Relaxed structures: CaAgCuSi2

In CaAgCuSi2, a fraction x of the Ag atoms was replaced by Au. Every composition used one cell of 10 atoms with 2 of these sites, and the atoms and the lattice relaxed.

CaAgCuSi2 (F222), relaxed in r2SCAN (our DFT code):
{"group": "F222", "cell": {"a": 5.866, "b": 5.87, "c": 10.217}, "sites": [["Ag", "4d", 0.25, 0.25, 0.75], ["Ca", "4a", 0, 0, 0], ["Cu", "4c", 0.25, 0.25, 0.25], ["Si", "8g", 0, 0, 0.3867]]}

CaAgCuSi2 (F222), relaxed in PBEsol (our DFT code):
{"group": "F222", "cell": {"a": 5.82, "b": 5.821, "c": 10.145}, "sites": [["Ag", "4d", 0.25, 0.25, 0.75], ["Ca", "4a", 0, 0, 0], ["Cu", "4c", 0.25, 0.25, 0.25], ["Si", "8g", 0, 0, 0.3859]]}

CaAgCuSi2 (F222), relaxed in mBEEF (VASP):
{"group": "F222", "cell": {"a": 5.887, "b": 5.899, "c": 10.129}, "sites": [["Ag", "4d", 0.25, 0.25, 0.75], ["Ca", "4a", 0, 0, 0], ["Cu", "4c", 0.25, 0.25, 0.25], ["Si", "8g", 0, 0, 0.386]]}

CaAgCuSi2 (F222), relaxed in r2SCAN+D3(BJ) (our DFT code):
{"group": "F222", "cell": {"a": 5.819, "b": 5.822, "c": 10.169}, "sites": [["Ag", "4d", 0.25, 0.25, 0.75], ["Ca", "4a", 0, 0, 0], ["Cu", "4c", 0.25, 0.25, 0.25], ["Si", "8g", 0, 0, 0.387]]}

CaAgCuSi2 (F222), relaxed in HISS+SOC (our DFT code):
{"group": "F222", "cell": {"a": 5.889, "b": 5.891, "c": 10.241}, "sites": [["Ag", "4d", 0.25, 0.25, 0.75], ["Ca", "4a", 0, 0, 0], ["Cu", "4c", 0.25, 0.25, 0.25], ["Si", "8g", 0, 0, 0.3883]]}

CaAgCuSi2 (F222), relaxed in HSE06 (our DFT code):
{"group": "F222", "cell": {"a": 5.895, "b": 5.901, "c": 10.263}, "sites": [["Ag", "4d", 0.25, 0.25, 0.75], ["Ca", "4a", 0, 0, 0], ["Cu", "4c", 0.25, 0.25, 0.25], ["Si", "8g", 0, 0, 0.3879]]}

CaAgCuSi2 (started in F222), relaxed in rev-vdW-DF2 (CP2K):
{"group": "I-4m2", "cell": {"a": 4.172, "c": 10.249}, "sites": [["Ag", "2c", 0, 0.5, 0.25], ["Ca", "2a", 0, 0, 0], ["Cu", "2d", 0, 0.5, 0.75], ["Si", "4e", 0, 0, 0.3872]]}

Ca2AgAuCu2Si4 (C222), relaxed in PBEsol (our DFT code):
{"group": "C222", "cell": {"a": 5.833, "b": 10.092, "c": 5.831}, "sites": [["Ag", "2b", 0, 0.5, 0], ["Au", "2d", 0, 0, 0.5], ["Ca", "4k", 0.25, 0.25, 0.7502], ["Cu", "2a", 0, 0, 0], ["Cu", "2c", 0, 0.5, 0.5], ["Si", "8l", 0.2498, 0.135, 0.2521]]}

Ca2AgAuCu2Si4 (C222), relaxed in mBEEF (VASP):
{"group": "C222", "cell": {"a": 5.902, "b": 10.055, "c": 5.887}, "sites": [["Ag", "2d", 0, 0, 0.5], ["Au", "2b", 0, 0.5, 0], ["Ca", "4k", 0.25, 0.25, 0.7489], ["Cu", "2a", 0, 0, 0], ["Cu", "2c", 0, 0.5, 0.5], ["Si", "8l", 0.2491, 0.3653, 0.2462]]}

Ca2AgAuCu2Si4 (C222), relaxed in r2SCAN+D3(BJ) (our DFT code):
{"group": "C222", "cell": {"a": 5.832, "b": 10.104, "c": 5.829}, "sites": [["Ag", "2b", 0, 0.5, 0], ["Au", "2d", 0, 0, 0.5], ["Ca", "4k", 0.25, 0.25, 0.7505], ["Cu", "2a", 0, 0, 0], ["Cu", "2c", 0, 0.5, 0.5], ["Si", "8l", 0.2496, 0.136, 0.2526]]}

Ca2AgAuCu2Si4 (C222), relaxed in HISS+SOC (our DFT code):
{"group": "C222", "cell": {"a": 5.888, "b": 10.156, "c": 5.887}, "sites": [["Ag", "2b", 0, 0.5, 0], ["Au", "2d", 0, 0, 0.5], ["Ca", "4k", 0.25, 0.25, 0.751], ["Cu", "2a", 0, 0, 0], ["Cu", "2c", 0, 0.5, 0.5], ["Si", "8l", 0.2486, 0.1368, 0.2551]]}

Ca2AgAuCu2Si4 (C222), relaxed in HSE06 (our DFT code):
{"group": "C222", "cell": {"a": 5.905, "b": 10.191, "c": 5.896}, "sites": [["Ag", "2d", 0, 0, 0.5], ["Au", "2b", 0, 0.5, 0], ["Ca", "4k", 0.25, 0.25, 0.7493], ["Cu", "2a", 0, 0, 0], ["Cu", "2c", 0, 0.5, 0.5], ["Si", "8l", 0.2491, 0.3633, 0.2461]]}

Ca2AgAuCu2Si4 (C222), relaxed in rev-vdW-DF2 (CP2K):
{"group": "C222", "cell": {"a": 5.908, "b": 10.168, "c": 5.906}, "sites": [["Ag", "2d", 0, 0, 0.5], ["Au", "2b", 0, 0.5, 0], ["Ca", "4k", 0.25, 0.25, 0.7496], ["Cu", "2a", 0, 0, 0], ["Cu", "2c", 0, 0.5, 0.5], ["Si", "8l", 0.2491, 0.3641, 0.2466]]}

CaAuCuSi2 (F222), relaxed in r2SCAN (our DFT code):
{"group": "F222", "cell": {"a": 5.877, "b": 5.884, "c": 10.094}, "sites": [["Au", "4d", 0.25, 0.25, 0.75], ["Ca", "4a", 0, 0, 0], ["Cu", "4c", 0.25, 0.25, 0.25], ["Si", "8g", 0, 0, 0.3847]]}

CaAuCuSi2 (F222), relaxed in PBEsol (our DFT code):
{"group": "F222", "cell": {"a": 5.836, "b": 5.841, "c": 10.049}, "sites": [["Au", "4d", 0.25, 0.25, 0.75], ["Ca", "4a", 0, 0, 0], ["Cu", "4c", 0.25, 0.25, 0.25], ["Si", "8g", 0, 0, 0.3843]]}

CaAuCuSi2 (F222), relaxed in r2SCAN+D3(BJ) (our DFT code):
{"group": "F222", "cell": {"a": 5.831, "b": 5.839, "c": 10.052}, "sites": [["Au", "4d", 0.25, 0.25, 0.75], ["Ca", "4a", 0, 0, 0], ["Cu", "4c", 0.25, 0.25, 0.25], ["Si", "8g", 0, 0, 0.3851]]}

CaAuCuSi2 (F222), relaxed in HSE06 (our DFT code):
{"group": "F222", "cell": {"a": 5.898, "b": 5.902, "c": 10.126}, "sites": [["Au", "4d", 0.25, 0.25, 0.75], ["Ca", "4a", 0, 0, 0], ["Cu", "4c", 0.25, 0.25, 0.25], ["Si", "8g", 0, 0, 0.3855]]}
